Relaxed structures: HfW2O8

In HfW2O8, one W atom in 6 was replaced by Mo or Ta. All runs used one cell of 33 atoms, in which the atoms and the lattice relaxed.

HfW2O8 (P-3m1), relaxed in r2SCAN:
{"group": "P-3m1", "cell": {"a": 5.863, "c": 6.134}, "sites": [["Hf", "1a", 0, 0, 0], ["O", "2d", "1/3", "2/3", 0.5699], ["O", "6i", 0.1667, 0.3333, 0.1921], ["W", "2d", "1/3", "2/3", 0.2893]]}

HfW2O8 (P-3m1), relaxed in PBEsol:
{"group": "P-3m1", "cell": {"a": 5.856, "c": 6.289}, "sites": [["Hf", "1a", 0, 0, 0], ["O", "2d", "1/3", "2/3", 0.5572], ["O", "6i", 0.1663, 0.3326, 0.1875], ["W", "2d", "1/3", "2/3", 0.283]]}

HfW2O8 (P-3m1), relaxed in r2SCAN+D3(BJ)-ATM:
{"group": "P-3m1", "cell": {"a": 5.867, "c": 5.941}, "sites": [["Hf", "1a", 0, 0, 0], ["O", "2d", "1/3", "2/3", 0.5857], ["O", "6i", 0.1665, 0.3331, 0.1975], ["W", "2d", "1/3", "2/3", 0.296]]}

Mo substituting for W in HfW2O8 (P-3m1), 1 in 6, relaxed in r2SCAN:
{"group": "R3", "cell": {"a": 10.15, "c": 18.416}, "sites": [["Hf", "9b", 0.0004, 0.3335, 0.9999], ["Mo", "3a", 0, 0, 0.2372], ["O", "3a", 0, 0, 0.1448], ["O", "3a", 0, 0, 0.4768], ["O", "3a", 0, 0, 0.8098], ["O", "9b", 0.0005, 0.1669, 0.9358], ["O", "9b", 0.0006, 0.5002, 0.7309], ["O", "9b", 0.001, 0.6672, 0.5231], ["O", "9b", 0.1662, 0.0005, 0.2695], ["O", "9b", 0.1666, 0.4999, 0.2693], ["O", "9b", 0.1667, 0.3334, 0.3971], ["O", "9b", 0.1667, 0.3338, 0.7306], ["W", "3a", 0, 0, 0.5703], ["W", "3a", 0, 0, 0.9033], ["W", "9b", 0.0002, 0.6667, 0.4297]]}

Mo substituting for W in HfW2O8 (P-3m1), 1 in 6, relaxed in PBEsol:
{"group": "R3", "cell": {"a": 10.139, "c": 18.893}, "sites": [["Hf", "9b", 0.0004, 0.3335, 0.9998], ["Mo", "3a", 0, 0, 0.2395], ["O", "3a", 0, 0, 0.1494], ["O", "3a", 0, 0, 0.4811], ["O", "3a", 0, 0, 0.8141], ["O", "9b", 0.0006, 0.4998, 0.7294], ["O", "9b", 0.0006, 0.1673, 0.9373], ["O", "9b", 0.001, 0.6671, 0.5188], ["O", "9b", 0.1662, 0.4995, 0.2708], ["O", "9b", 0.1663, 0.3334, 0.3955], ["O", "9b", 0.1664, 0.3338, 0.729], ["O", "9b", 0.1664, 0.0005, 0.2712], ["W", "3a", 0, 0, 0.5724], ["W", "3a", 0, 0, 0.9054], ["W", "9b", 0.0002, 0.6667, 0.4275]]}

Mo substituting for W in HfW2O8 (P-3m1), 1 in 6, relaxed in r2SCAN+D3(BJ)-ATM:
{"group": "R3", "cell": {"a": 10.158, "c": 17.819}, "sites": [["Hf", "9b", 0.0004, 0.3336, 0.3332], ["Mo", "3a", 0, 0, 0.5682], ["O", "3a", 0, 0, 0.1377], ["O", "3a", 0, 0, 0.4727], ["O", "3a", 0, 0, 0.8047], ["O", "9b", 0.0005, 0.167, 0.2673], ["O", "9b", 0.0006, 0.5, 0.0662], ["O", "9b", 0.001, 0.6672, 0.8619], ["O", "9b", 0.1663, 0.0006, 0.601], ["O", "9b", 0.1665, 0.4997, 0.6008], ["O", "9b", 0.1666, 0.3339, 0.0658], ["O", "9b", 0.1666, 0.3333, 0.7322], ["W", "3a", 0, 0, 0.2343], ["W", "3a", 0, 0, 0.9013], ["W", "9b", 0, 0.6668, 0.0987]]}

Ta substituting for W in HfW2O8 (P-3m1), 1 in 6, spin-polarized, relaxed in r2SCAN:
{"group": "R3", "cell": {"a": 10.168, "c": 18.473}, "sites": [["Hf", "9b", 0.0003, 0.3323, 0.6664], ["O", "3a", 0, 0, 0.1447], ["O", "3a", 0, 0, 0.4678], ["O", "3a", 0, 0, 0.8109], ["O", "9b", 0.0004, 0.5007, 0.731], ["O", "9b", 0.0004, 0.6704, 0.523], ["O", "9b", 0.0005, 0.1707, 0.6026], ["O", "9b", 0.0007, 0.5008, 0.0637], ["O", "9b", 0.0017, 0.167, 0.9367], ["O", "9b", 0.1662, 0.3335, 0.7318], ["O", "9b", 0.1679, 0.0031, 0.2702], ["Ta", "3a", 0, 0, 0.569], ["W", "3a", 0, 0, 0.238], ["W", "3a", 0, 0, 0.9042], ["W", "9b", 0.0001, 0.6668, 0.0964]]}

Ta substituting for W in HfW2O8 (P-3m1), 1 in 6, spin-polarized, relaxed in PBEsol:
{"group": "R3", "cell": {"a": 10.152, "c": 19.016}, "sites": [["Hf", "9b", 0.0007, 0.332, 0.3331], ["O", "3a", 0, 0, 0.1403], ["O", "3a", 0, 0, 0.4822], ["O", "3a", 0, 0, 0.8165], ["O", "9b", 0.0001, 0.5004, 0.7282], ["O", "9b", 0.0005, 0.6716, 0.1849], ["O", "9b", 0.001, 0.5005, 0.3958], ["O", "9b", 0.0014, 0.1672, 0.6049], ["O", "9b", 0.0016, 0.1718, 0.2709], ["O", "9b", 0.1661, 0.3339, 0.3971], ["O", "9b", 0.1683, 0.4981, 0.6054], ["Ta", "3a", 0, 0, 0.2375], ["W", "3a", 0, 0, 0.5731], ["W", "3a", 0, 0, 0.9073], ["W", "9b", 0.0006, 0.667, 0.7607]]}

Ta substituting for W in HfW2O8 (P-3m1), 1 in 6, spin-polarized, relaxed in r2SCAN+D3(BJ)-ATM:
{"group": "R3", "cell": {"a": 10.182, "c": 17.805}, "sites": [["Hf", "9b", 0.0001, 0.3324, 0.6664], ["O", "3a", 0, 0, 0.1386], ["O", "3a", 0, 0, 0.4618], ["O", "3a", 0, 0, 0.805], ["O", "9b", 0.0001, 0.5003, 0.7334], ["O", "9b", 0.0006, 0.669, 0.529], ["O", "9b", 0.0012, 0.5008, 0.066], ["O", "9b", 0.0021, 0.1673, 0.9348], ["O", "9b", 0.1627, 0.4958, 0.2671], ["O", "9b", 0.1662, 0.3334, 0.7334], ["O", "9b", 0.1679, 0.003, 0.2681], ["Ta", "3a", 0, 0, 0.5666], ["W", "3a", 0, 0, 0.2354], ["W", "3a", 0, 0, 0.9018], ["W", "9b", 0.0003, 0.6668, 0.7656]]}
